Relaxed structures: LiMg2Sn

Films of LiMg2Sn with (010) faces were cut to different thicknesses. Each has the bulk's composition, and bare surfaces. Indices refer to the conventional cell of the ordered crystal (Cm). The in-plane lattice was held at the bulk's, and all atoms relaxed.

The (010) surface of LiMg2Sn (Cm), 5.0 Å film, relaxed in LDA (GPAW):
12
Lattice="9.6415 0.0015 0 -0.0573 5.1382 0 0 0 16.3278" pbc="T T F"
Li 3.644 1.17 6.51
Mg 8.419 1.262 6.563
Mg 1.053 3.184 6.577
Sn 6.039 4.649 6.615
Sn 1.288 0.496 8.164
Mg 5.984 2.079 8.164
Mg 3.623 3.835 8.164
Li 8.301 3.898 8.164
Sn 6.039 4.649 9.713
Li 3.644 1.17 9.818
Mg 8.419 1.262 9.765
Mg 1.053 3.184 9.751

The (010) surface of LiMg2Sn (Cm), 6.7 Å film, relaxed in LDA (GPAW):
16
Lattice="9.6415 0.0015 0 -0.0573 5.1382 0 0 0 17.9916" pbc="T T F"
Mg 9.112 3.853 6.108
Li 4.53 1.282 6.201
Sn 6.287 3.834 6.301
Sn 1.035 1.288 6.532
Mg 7.476 1.276 7.194
Mg 2.13 3.861 7.577
Mg 4.893 3.882 8.732
Li 2.874 1.283 8.969
Li 7.666 3.853 9.023
Mg 0.1 1.312 9.26
Mg 6.979 1.293 10.415
Mg 2.626 3.844 10.798
Sn 5.828 3.858 11.46
Sn 1.495 1.264 11.69
Li 9.322 3.852 11.791
Mg 4.32 1.283 11.884

The (010) surface of LiMg2Sn (Cm), 8.3 Å film, relaxed in LDA (GPAW):
20
Lattice="9.6415 0.0015 0 -0.0573 5.1382 0 0 0 19.6555" pbc="T T F"
Li 5.543 0.685 5.704
Sn 6.972 3.365 5.969
Mg 8.44 0.911 6.164
Mg 0.093 3.473 7.007
Sn 1.543 0.956 7.353
Mg 3.138 3.6 7.597
Mg 5.975 2.013 8.352
Li 7.402 4.553 8.547
Li 3.101 1.435 9.828
Mg 8.923 1.978 9.828
Sn 4.803 4.281 9.828
Mg 0.802 4.589 9.828
Li 7.402 4.553 11.108
Mg 5.975 2.013 11.303
Mg 3.138 3.6 12.059
Sn 1.543 0.956 12.303
Mg 0.093 3.473 12.648
Mg 8.44 0.911 13.492
Sn 6.972 3.365 13.687
Li 5.543 0.685 13.951

The (010) surface of LiMg2Sn (Cm), 10.0 Å film, relaxed in LDA (GPAW):
24
Lattice="9.6415 0.0015 0 -0.0573 5.1382 0 0 0 21.3194" pbc="T T F"
Li 3.758 1.574 6.436
Mg 1.077 3.475 6.54
Mg 8.282 1.653 6.671
Sn 6.019 3.604 6.692
Sn 1.258 0.88 7.854
Mg 3.574 4.149 8.177
Li 8.35 4.285 8.242
Mg 5.965 0.941 8.27
Li 3.447 1.636 9.796
Sn 6.088 3.471 9.783
Mg 1.14 3.564 9.844
Mg 8.546 1.607 9.871
Mg 3.697 4.175 11.449
Sn 1.296 0.901 11.536
Mg 5.99 0.995 11.476
Li 8.239 4.206 11.523
Mg 1.115 3.509 13.049
Mg 8.423 1.581 13.142
Li 3.558 1.715 13.077
Sn 6.05 3.45 13.465
Sn 1.227 1.034 14.627
Mg 3.433 4.221 14.649
Mg 5.927 0.907 14.78
Li 8.55 4.144 14.883
